Relaxed structures: ZrTi3O8

Biaxial strain was applied to ZrTi3O8 in the (001) plane. Positive strain is tensile. Indices refer to the conventional cell of the ordered crystal (P1). On the tetragonal axes of the simpler crystal in which Ti and Zr aren't told apart, (001) is of the type {101}. The atoms and the rest of the lattice relaxed, so that the only stress is the imposed one.

ZrTi3O8 (P1), relaxed in PBE (VASP):
12
Lattice="-3.8806 0.0006 -0.0001 1.9152 -5.3455 0.0031 0.0087 2.7516 7.2044" pbc="T T T"
Ti -3.792 -0.035 0.098
O -0.012 -1.875 0.784
O 0.001 0.328 1.958
Ti -0.04 -1.633 2.705
O -1.96 -2.036 2.855
O -0.023 -3.487 3.422
Ti -1.956 -3.881 3.601
O -0.019 -0.495 4.234
O 0.008 1.688 5.503
Zr -0.019 -0.301 6.276
O -1.959 -0.818 6.511
O -0.026 -2.328 7.099

ZrTi3O8 (P1), -1% biaxial strain in the (001) plane, relaxed in PBE (VASP):
12
Lattice="-3.8427 0.0011 -0.0006 1.8972 -5.2912 0.0099 0.0092 2.7144 7.2826" pbc="T T T"
Ti -3.805 -0.032 0.142
O -0.012 -1.872 0.782
O 0.005 0.322 1.983
Ti -0.02 -1.614 2.712
O -1.937 -2.014 2.867
O -0.017 -3.458 3.481
Ti -1.938 -3.847 3.686
O -0.014 -0.496 4.271
O 0.009 1.677 5.56
Zr -0.013 -0.304 6.32
O -1.934 -0.824 6.564
O -0.016 -2.313 7.204

ZrTi3O8 (P1), -0.5% biaxial strain in the (001) plane, relaxed in PBE (VASP):
12
Lattice="-3.8621 0.0011 -0.0003 1.9068 -5.3179 0.0053 0.0087 2.7344 7.2427" pbc="T T T"
Ti -3.789 -0.034 0.118
O -0.011 -1.874 0.783
O 0.002 0.325 1.97
Ti -0.034 -1.621 2.708
O -1.949 -2.023 2.861
O -0.021 -3.472 3.449
Ti -1.948 -3.863 3.64
O -0.017 -0.494 4.253
O 0.007 1.684 5.531
Zr -0.017 -0.3 6.298
O -1.948 -0.818 6.538
O -0.023 -2.32 7.149

ZrTi3O8 (P1), +0.5% biaxial strain in the (001) plane, relaxed in PBE (VASP):
12
Lattice="-3.9009 0.0011 -0.0002 1.926 -5.3713 0.0017 0.0086 2.7667 7.1678" pbc="T T T"
Ti -3.795 -0.034 0.079
O -0.01 -1.876 0.785
O -0.002 0.333 1.946
Ti -0.053 -1.645 2.702
O -1.969 -2.049 2.849
O -0.024 -3.5 3.398
Ti -1.962 -3.897 3.563
O -0.018 -0.496 4.217
O 0.007 1.691 5.477
Zr -0.019 -0.303 6.255
O -1.969 -0.818 6.484
O -0.03 -2.336 7.053

ZrTi3O8 (P1), +1% biaxial strain in the (001) plane, relaxed in PBE (VASP):
12
Lattice="-3.9203 0.0011 -0.0004 1.9356 -5.3981 0.0019 0.009 2.7804 7.1339" pbc="T T T"
Ti -3.8 -0.033 0.062
O -0.008 -1.877 0.786
O -0.006 0.338 1.936
Ti -0.076 -1.659 2.7
O -1.976 -2.063 2.843
O -0.028 -3.513 3.377
Ti -1.958 -3.917 3.53
O -0.016 -0.499 4.201
O 0.007 1.692 5.453
Zr -0.019 -0.306 6.237
O -1.979 -0.822 6.459
O -0.034 -2.345 7.012

ZrTi3O8 (P1), +1% biaxial strain in the (001) plane, other dimensions held, relaxed in PBE (VASP):
12
Lattice="-3.9203 0.0011 -0.0006 1.9356 -5.3981 0.0011 0.0094 2.7816 7.2007" pbc="T T T"
Ti -3.803 -0.027 0.095
O -0.012 -1.88 0.783
O -0.002 0.332 1.954
Ti -0.083 -1.656 2.712
O -1.974 -2.065 2.862
O -0.027 -3.51 3.409
Ti -1.947 -3.914 3.589
O -0.017 -0.5 4.232
O 0.011 1.691 5.495
Zr -0.021 -0.304 6.28
O -1.981 -0.824 6.512
O -0.036 -2.339 7.085
